Computed properties of Zr2TaCo3 (Cm)

Zr2TaCo3 was built from Ti2TaCo3 (Cm; itself made from Ti by substitution) by replacing Ti by Zr.

The DFT code relaxed the cell in PBEsol, with the DFT code's soft PAW datasets, plane waves to 420 eV, Gaussian smearing of 0.1 eV. A copy was also relaxed with the machine-learned potential PET-OMat-S.

Computing times, on virtual CPUs of a shared Intel Xeon (Granite Rapids) server
Method | k-points | One run
PBEsol | 9×9×4 | 2.5 min on 16 CPUs
r2SCAN | 9×9×4 | 9 min on 8 CPUs
PET-OMat-S | n/a | under 1 s on 1 CPU
One run is the wall time to compute the 12-atom cell from scratch, at fixed geometry with those k-points, plus any analysis of its bands, orbitals and charges, which differs between methods.

An atom moved by 0.9 Å as the cell relaxed, so its bonds may not be those that it was built with. The cell's proportions changed by 29% as it relaxed. The density of states is a broadened average over interpolated bands, and can be 20% or more from the value at the Fermi level itself. Bulk Zr2TaCo3 was computed with parallel spins. At its relaxed geometry under PBEsol, one antiparallel start ends about 15 meV per magnetic atom higher, and no other order was tried.

data_Zr2TaCo3
_symmetry_space_group_name_H-M 'Cm'
_symmetry_Int_Tables_number 8
_cell_length_a 10.223
_cell_length_b 4.01
_cell_length_c 8.963
_cell_angle_alpha 90
_cell_angle_beta 94.63
_cell_angle_gamma 90
loop_
_atom_site_label
_atom_site_fract_x
_atom_site_fract_y
_atom_site_fract_z
Zr1 0.5598 0 0.6101
Zr2 0.1344 0 0.8541
Zr3 0.7074 0 0.3306
Zr4 0.978 0 0.1631
Co1 0.6199 0 0.0602
Co2 0.0133 0 0.4425
Co3 0.2719 0 0.1288
Co4 0.2423 0 0.5593
Co5 0.803 0 0.9353
Co6 0.3944 0 0.3619
Ta1 0.851 0 0.658
Ta2 0.4247 0 0.8961

Formation energy (eV/atom): PBEsol gives −0.160, PET-OMat-S gives −0.149
Spin moment per atom (μB): PBEsol gives 0.16
Volume per atom (Å³): PBEsol gives 15.26, PET-OMat-S gives 15.88
Bulk modulus (GPa): PET-OMat-S gives 149
Density of states within 0.4 eV of E_F (states/eV per atom): PBEsol gives 0.98

It has no band gap in PBEsol.

At 0 K, PET-OMat-S finds no imaginary vibration in a supercell of 48 atoms.